Computed properties of NbPt2Si3 (Pmc21)

NbPt2Si3 was built from MoPt2Si3 (Pmc21) by replacing Mo by Nb.

VASP relaxed the cell in LDA, with PBE PAW potentials (Si, Nb_sv, Pt), a 500 eV cutoff, Gaussian smearing of 0.1 eV. A copy was also relaxed with the machine-learned potential PET-OMAD-S.

Computing times, on virtual CPUs of a shared server
Method | k-points | One run
LDA (VASP) | 9×3×6 | not given
r2SCAN (Quantum ESPRESSO) | 9×3×6 | 5 min on 16 CPUs
PET-OMAD-S | n/a | 1.1 s on 1 CPU
One run is the wall time to compute the 12-atom cell from scratch, at fixed geometry with those k-points, plus any analysis of its bands, orbitals and charges, which differs between methods.

The density of states is a broadened average over interpolated bands, and can be 20% or more from the value at the Fermi level itself.

Orthorhombic, Pmc21 (No. 26), with a = 3.545 Å, b = 9.243 Å, c = 5.461 Å
Si 2b (1/2, 0.431, 0.165), 2b (1/2, 0.219, 0.686), 2a (0, 0.122, 0.346)
Nb 2a (0, 0.603, 0.001)
Pt 2a (0, 0.718, 0.499), 2b (1/2, 0.033, 0.004)

Formation energy (eV/atom): LDA gives −0.727, PET-OMAD-S gives −0.729
Volume per atom (Å³): LDA gives 14.91, PET-OMAD-S gives 15.05
Bulk modulus (GPa): PET-OMAD-S gives 182
Density of states within 0.4 eV of E_F (states/eV per atom): LDA gives 0.30

It has no band gap in LDA, and the states at the Fermi level are mainly Nb d and Pt d.

At 0 K, PET-OMAD-S finds no imaginary vibration in a supercell of 48 atoms.